Relaxed structures: ZnCd3Te4

In ZnCd3Te4, every Cd atom was replaced by Mn, Hg or Pb. Each began in the structure of ZnCd3Te4, and the atoms and the lattice relaxed within its symmetry.

ZnCd3Te4 (R3m), relaxed in optPBE-vdW (VASP):
{"group": "R3m", "cell": {"a": 4.621, "c": 45.454}, "sites": [["Cd", "3a", 0, 0, 0.5026], ["Cd", "3a", 0, 0, 0.7503], ["Cd", "3a", 0, 0, 0.9981], ["Te", "3a", 0, 0, 0.0611], ["Te", "3a", 0, 0, 0.309], ["Te", "3a", 0, 0, 0.5658], ["Te", "3a", 0, 0, 0.8134], ["Zn", "3a", 0, 0, 0.2497]]}

ZnCd3Te4 (R3m), relaxed in LDA (CP2K):
{"group": "R3m", "cell": {"a": 4.482, "c": 44.114}, "sites": [["Cd", "3a", 0, 0, 0.5028], ["Cd", "3a", 0, 0, 0.7504], ["Cd", "3a", 0, 0, 0.998], ["Te", "3a", 0, 0, 0.0611], ["Te", "3a", 0, 0, 0.3087], ["Te", "3a", 0, 0, 0.566], ["Te", "3a", 0, 0, 0.8134], ["Zn", "3a", 0, 0, 0.2495]]}

ZnMn3Te4 (R3m), spin-polarized, not the ground state, relaxed in PBEsol (our DFT code):
{"group": "R3m", "cell": {"a": 4.382, "c": 43.149}, "sites": [["Mn", "3a", 0, 0, 0.001], ["Mn", "3a", 0, 0, 0.2498], ["Mn", "3a", 0, 0, 0.4985], ["Te", "3a", 0, 0, 0.187], ["Te", "3a", 0, 0, 0.4362], ["Te", "3a", 0, 0, 0.689], ["Te", "3a", 0, 0, 0.9384], ["Zn", "3a", 0, 0, 0.7501]]}

ZnMn3Te4 (R3m), spin-polarized, not the ground state, relaxed in optPBE-vdW (VASP):
{"group": "R3m", "cell": {"a": 4.479, "c": 43.988}, "sites": [["Mn", "3a", 0, 0, 0.0009], ["Mn", "3a", 0, 0, 0.2498], ["Mn", "3a", 0, 0, 0.4988], ["Te", "3a", 0, 0, 0.187], ["Te", "3a", 0, 0, 0.4365], ["Te", "3a", 0, 0, 0.6887], ["Te", "3a", 0, 0, 0.9382], ["Zn", "3a", 0, 0, 0.7501]]}

ZnMn3Te4 (R3m), spin-polarized, not the ground state, relaxed in HSE06 (our DFT code):
{"group": "R3m", "cell": {"a": 4.482, "c": 44.125}, "sites": [["Mn", "3a", 0, 0, 0.5017], ["Mn", "3a", 0, 0, 0.7502], ["Mn", "3a", 0, 0, 0.9987], ["Te", "3a", 0, 0, 0.0615], ["Te", "3a", 0, 0, 0.3104], ["Te", "3a", 0, 0, 0.5645], ["Te", "3a", 0, 0, 0.8131], ["Zn", "3a", 0, 0, 0.2499]]}

ZnHg3Te4 (R3m), relaxed in optPBE-vdW (VASP):
{"group": "R3m", "cell": {"a": 4.645, "c": 45.613}, "sites": [["Hg", "3a", 0, 0, 0.0021], ["Hg", "3a", 0, 0, 0.2497], ["Hg", "3a", 0, 0, 0.497], ["Te", "3a", 0, 0, 0.1866], ["Te", "3a", 0, 0, 0.4337], ["Te", "3a", 0, 0, 0.6914], ["Te", "3a", 0, 0, 0.9391], ["Zn", "3a", 0, 0, 0.7504]]}

ZnPb3Te4 (R3m), unstable to distortion according to a learned potential, relaxed in PBEsol (our DFT code):
{"group": "R3m", "cell": {"a": 4.374, "c": 56.871}, "sites": [["Pb", "3a", 0, 0, 0.5093], ["Pb", "3a", 0, 0, 0.7523], ["Pb", "3a", 0, 0, 0.9952], ["Te", "3a", 0, 0, 0.0566], ["Te", "3a", 0, 0, 0.2997], ["Te", "3a", 0, 0, 0.5721], ["Te", "3a", 0, 0, 0.8134], ["Zn", "3a", 0, 0, 0.2515]]}

ZnPb3Te4 (R3m), unstable to distortion according to a learned potential, relaxed in optPBE-vdW (VASP):
{"group": "R3m", "cell": {"a": 4.483, "c": 58.001}, "sites": [["Pb", "3a", 0, 0, 0.0047], ["Pb", "3a", 0, 0, 0.2477], ["Pb", "3a", 0, 0, 0.491], ["Te", "3a", 0, 0, 0.1865], ["Te", "3a", 0, 0, 0.4282], ["Te", "3a", 0, 0, 0.6998], ["Te", "3a", 0, 0, 0.9432], ["Zn", "3a", 0, 0, 0.7489]]}

ZnPb3Te4 (R3m), unstable to distortion according to a learned potential, relaxed in HSE06 (our DFT code):
{"group": "R3m", "cell": {"a": 4.415, "c": 59.008}, "sites": [["Pb", "3a", 0, 0, 0.0059], ["Pb", "3a", 0, 0, 0.2485], ["Pb", "3a", 0, 0, 0.4913], ["Te", "3a", 0, 0, 0.1858], ["Te", "3a", 0, 0, 0.427], ["Te", "3a", 0, 0, 0.7], ["Te", "3a", 0, 0, 0.9429], ["Zn", "3a", 0, 0, 0.7485]]}

ZnPb3Te4 (R3m), unstable to distortion according to a learned potential, relaxed in LDA (CP2K):
{"group": "R3m", "cell": {"a": 4.29, "c": 56.882}, "sites": [["Pb", "3a", 0, 0, 0.5092], ["Pb", "3a", 0, 0, 0.7522], ["Pb", "3a", 0, 0, 0.9949], ["Te", "3a", 0, 0, 0.0567], ["Te", "3a", 0, 0, 0.2997], ["Te", "3a", 0, 0, 0.5719], ["Te", "3a", 0, 0, 0.8136], ["Zn", "3a", 0, 0, 0.2517]]}

ZnHg3Te4 (R3m), held on the lattice of ZnCd3Te4, relaxed in r2SCAN (our DFT code):
{"group": "R3m", "cell": {"a": 4.554, "c": 44.847}, "sites": [["Hg", "3a", 0, 0, 0.503], ["Hg", "3a", 0, 0, 0.7504], ["Hg", "3a", 0, 0, 0.998], ["Te", "3a", 0, 0, 0.0609], ["Te", "3a", 0, 0, 0.3086], ["Te", "3a", 0, 0, 0.5662], ["Te", "3a", 0, 0, 0.8133], ["Zn", "3a", 0, 0, 0.2496]]}

ZnHg3Te4 (R3m), held on the lattice of ZnCd3Te4, relaxed in PBEsol (our DFT code):
{"group": "R3m", "cell": {"a": 4.51, "c": 44.372}, "sites": [["Hg", "3a", 0, 0, 0.002], ["Hg", "3a", 0, 0, 0.2496], ["Hg", "3a", 0, 0, 0.497], ["Te", "3a", 0, 0, 0.1866], ["Te", "3a", 0, 0, 0.4338], ["Te", "3a", 0, 0, 0.6913], ["Te", "3a", 0, 0, 0.9391], ["Zn", "3a", 0, 0, 0.7505]]}

ZnHg3Te4 (R3m), held on the lattice of ZnCd3Te4, relaxed in optPBE-vdW (VASP):
{"group": "R3m", "cell": {"a": 4.621, "c": 45.454}, "sites": [["Hg", "3a", 0, 0, 0.5031], ["Hg", "3a", 0, 0, 0.7504], ["Hg", "3a", 0, 0, 0.998], ["Te", "3a", 0, 0, 0.0609], ["Te", "3a", 0, 0, 0.3085], ["Te", "3a", 0, 0, 0.5663], ["Te", "3a", 0, 0, 0.8134], ["Zn", "3a", 0, 0, 0.2495]]}

ZnHg3Te4 (R3m), held on the lattice of ZnCd3Te4, relaxed in HSE06 (our DFT code):
{"group": "R3m", "cell": {"a": 4.563, "c": 44.899}, "sites": [["Hg", "3a", 0, 0, 0.5026], ["Hg", "3a", 0, 0, 0.7503], ["Hg", "3a", 0, 0, 0.9982], ["Te", "3a", 0, 0, 0.0611], ["Te", "3a", 0, 0, 0.3091], ["Te", "3a", 0, 0, 0.5658], ["Te", "3a", 0, 0, 0.8133], ["Zn", "3a", 0, 0, 0.2497]]}
